Relaxed structures: In4GaP4Sb

In In4GaP4Sb, every Sb atom was replaced by As or Bi. Each began in the structure of In4GaP4Sb, and the atoms and the lattice relaxed within its symmetry.

In4GaP4Sb (Imm2), relaxed in optB88-vdW (VASP):
{"group": "Imm2", "cell": {"a": 4.23, "b": 4.234, "c": 30.099}, "sites": [["Ga", "2a", 0, 0, 0.1955], ["In", "2a", 0, 0, 0.006], ["In", "2a", 0, 0, 0.4073], ["In", "2a", 0, 0, 0.6043], ["In", "2a", 0, 0, 0.787], ["P", "2b", 0, 0.5, 0.0551], ["P", "2b", 0, 0.5, 0.2374], ["P", "2b", 0, 0.5, 0.4566], ["P", "2b", 0, 0.5, 0.6537], ["Sb", "2b", 0, 0.5, 0.847]]}

In4GaP4Sb (Imm2), relaxed in SOGGA (VASP):
{"group": "Imm2", "cell": {"a": 4.163, "b": 4.165, "c": 29.541}, "sites": [["Ga", "2b", 0, 0.5, 0.8045], ["In", "2b", 0, 0.5, 0.2133], ["In", "2b", 0, 0.5, 0.3955], ["In", "2b", 0, 0.5, 0.5927], ["In", "2b", 0, 0.5, 0.994], ["P", "2a", 0, 0, 0.0434], ["P", "2a", 0, 0, 0.2628], ["P", "2a", 0, 0, 0.4448], ["P", "2a", 0, 0, 0.846], ["Sb", "2a", 0, 0, 0.653]]}

In4GaP4As (Imm2), relaxed in SOGGA (VASP):
{"group": "Imm2", "cell": {"a": 4.103, "b": 4.103, "c": 29.144}, "sites": [["As", "2b", 0, 0.5, 0.653], ["Ga", "2a", 0, 0, 0.8015], ["In", "2a", 0, 0, 0.2074], ["In", "2a", 0, 0, 0.3955], ["In", "2a", 0, 0, 0.5987], ["In", "2a", 0, 0, 0.997], ["P", "2b", 0, 0.5, 0.0478], ["P", "2b", 0, 0.5, 0.2585], ["P", "2b", 0, 0.5, 0.4462], ["P", "2b", 0, 0.5, 0.8444]]}

In4GaP4As (Imm2), relaxed in r2SCAN+SOC (our DFT code):
{"group": "Imm2", "cell": {"a": 4.132, "b": 4.132, "c": 29.387}, "sites": [["As", "2b", 0, 0.5, 0.653], ["Ga", "2a", 0, 0, 0.8014], ["In", "2a", 0, 0, 0.2071], ["In", "2a", 0, 0, 0.3956], ["In", "2a", 0, 0, 0.5988], ["In", "2a", 0, 0, 0.9971], ["P", "2b", 0, 0.5, 0.048], ["P", "2b", 0, 0.5, 0.2582], ["P", "2b", 0, 0.5, 0.4463], ["P", "2b", 0, 0.5, 0.8445]]}

In4GaP4Bi (Imm2), relaxed in PBEsol (our DFT code):
{"group": "Imm2", "cell": {"a": 4.19, "b": 4.194, "c": 30.059}, "sites": [["Bi", "2a", 0, 0, 0.6529], ["Ga", "2b", 0, 0.5, 0.8061], ["In", "2b", 0, 0.5, 0.216], ["In", "2b", 0, 0.5, 0.3956], ["In", "2b", 0, 0.5, 0.5899], ["In", "2b", 0, 0.5, 0.9925], ["P", "2a", 0, 0, 0.0413], ["P", "2a", 0, 0, 0.2647], ["P", "2a", 0, 0, 0.4441], ["P", "2a", 0, 0, 0.8469]]}

In4GaP4Bi (Imm2), relaxed in optB88-vdW (VASP):
{"group": "Imm2", "cell": {"a": 4.242, "b": 4.246, "c": 30.561}, "sites": [["Bi", "2a", 0, 0, 0.6529], ["Ga", "2b", 0, 0.5, 0.8063], ["In", "2b", 0, 0.5, 0.2161], ["In", "2b", 0, 0.5, 0.3957], ["In", "2b", 0, 0.5, 0.5897], ["In", "2b", 0, 0.5, 0.9923], ["P", "2a", 0, 0, 0.041], ["P", "2a", 0, 0, 0.2648], ["P", "2a", 0, 0, 0.444], ["P", "2a", 0, 0, 0.8471]]}

In4GaP4Bi (Imm2), relaxed in SOGGA (VASP):
{"group": "Imm2", "cell": {"a": 4.173, "b": 4.179, "c": 29.927}, "sites": [["Bi", "2b", 0, 0.5, 0.653], ["Ga", "2a", 0, 0, 0.8061], ["In", "2a", 0, 0, 0.2162], ["In", "2a", 0, 0, 0.3955], ["In", "2a", 0, 0, 0.5899], ["In", "2a", 0, 0, 0.9924], ["P", "2b", 0, 0.5, 0.0412], ["P", "2b", 0, 0.5, 0.2649], ["P", "2b", 0, 0.5, 0.444], ["P", "2b", 0, 0.5, 0.8468]]}

In4GaP4Bi (Imm2), relaxed in r2SCAN+SOC (our DFT code):
{"group": "Imm2", "cell": {"a": 4.208, "b": 4.209, "c": 30.23}, "sites": [["Bi", "2b", 0, 0.5, 0.6529], ["Ga", "2a", 0, 0, 0.8061], ["In", "2a", 0, 0, 0.2158], ["In", "2a", 0, 0, 0.3957], ["In", "2a", 0, 0, 0.59], ["In", "2a", 0, 0, 0.9925], ["P", "2b", 0, 0.5, 0.0414], ["P", "2b", 0, 0.5, 0.2646], ["P", "2b", 0, 0.5, 0.4441], ["P", "2b", 0, 0.5, 0.847]]}

In4GaP4Bi (Imm2), relaxed in HSE06 (our DFT code):
{"group": "Imm2", "cell": {"a": 4.212, "b": 4.213, "c": 30.091}, "sites": [["Bi", "2a", 0, 0, 0.6528], ["Ga", "2b", 0, 0.5, 0.8057], ["In", "2b", 0, 0.5, 0.2151], ["In", "2b", 0, 0.5, 0.3959], ["In", "2b", 0, 0.5, 0.5905], ["In", "2b", 0, 0.5, 0.9929], ["P", "2a", 0, 0, 0.0417], ["P", "2a", 0, 0, 0.264], ["P", "2a", 0, 0, 0.4444], ["P", "2a", 0, 0, 0.8471]]}

In4GaP4As (Imm2), held on the lattice of In4GaP4Sb, relaxed in r2SCAN (our DFT code):
{"group": "Imm2", "cell": {"a": 4.198, "b": 4.199, "c": 29.801}, "sites": [["As", "2a", 0, 0, 0.6529], ["Ga", "2b", 0, 0.5, 0.8014], ["In", "2b", 0, 0.5, 0.2069], ["In", "2b", 0, 0.5, 0.3957], ["In", "2b", 0, 0.5, 0.5988], ["In", "2b", 0, 0.5, 0.9972], ["P", "2a", 0, 0, 0.048], ["P", "2a", 0, 0, 0.258], ["P", "2a", 0, 0, 0.4464], ["P", "2a", 0, 0, 0.8447]]}

In4GaP4As (Imm2), held on the lattice of In4GaP4Sb, relaxed in PBEsol (our DFT code):
{"group": "Imm2", "cell": {"a": 4.181, "b": 4.182, "c": 29.635}, "sites": [["As", "2b", 0, 0.5, 0.6529], ["Ga", "2a", 0, 0, 0.8015], ["In", "2a", 0, 0, 0.2071], ["In", "2a", 0, 0, 0.3957], ["In", "2a", 0, 0, 0.5987], ["In", "2a", 0, 0, 0.9971], ["P", "2b", 0, 0.5, 0.0479], ["P", "2b", 0, 0.5, 0.2581], ["P", "2b", 0, 0.5, 0.4464], ["P", "2b", 0, 0.5, 0.8448]]}

In4GaP4As (Imm2), held on the lattice of In4GaP4Sb, relaxed in SOGGA (VASP):
{"group": "Imm2", "cell": {"a": 4.166, "b": 4.167, "c": 29.507}, "sites": [["As", "2b", 0, 0.5, 0.6529], ["Ga", "2a", 0, 0, 0.8015], ["In", "2a", 0, 0, 0.2072], ["In", "2a", 0, 0, 0.3956], ["In", "2a", 0, 0, 0.5986], ["In", "2a", 0, 0, 0.997], ["P", "2b", 0, 0.5, 0.0478], ["P", "2b", 0, 0.5, 0.2583], ["P", "2b", 0, 0.5, 0.4463], ["P", "2b", 0, 0.5, 0.8447]]}

In4GaP4As (Imm2), held on the lattice of In4GaP4Sb, relaxed in r2SCAN+SOC (our DFT code):
{"group": "Imm2", "cell": {"a": 4.196, "b": 4.198, "c": 29.794}, "sites": [["As", "2a", 0, 0, 0.6529], ["Ga", "2b", 0, 0.5, 0.8014], ["In", "2b", 0, 0.5, 0.2069], ["In", "2b", 0, 0.5, 0.3957], ["In", "2b", 0, 0.5, 0.5988], ["In", "2b", 0, 0.5, 0.9972], ["P", "2a", 0, 0, 0.048], ["P", "2a", 0, 0, 0.258], ["P", "2a", 0, 0, 0.4464], ["P", "2a", 0, 0, 0.8447]]}

In4GaP4As (Imm2), held on the lattice of In4GaP4Sb, relaxed in HSE06 (our DFT code):
{"group": "Imm2", "cell": {"a": 4.195, "b": 4.197, "c": 29.786}, "sites": [["As", "2b", 0, 0.5, 0.6528], ["Ga", "2a", 0, 0, 0.8014], ["In", "2a", 0, 0, 0.2068], ["In", "2a", 0, 0, 0.3959], ["In", "2a", 0, 0, 0.5987], ["In", "2a", 0, 0, 0.9972], ["P", "2b", 0, 0.5, 0.0479], ["P", "2b", 0, 0.5, 0.2578], ["P", "2b", 0, 0.5, 0.4465], ["P", "2b", 0, 0.5, 0.845]]}
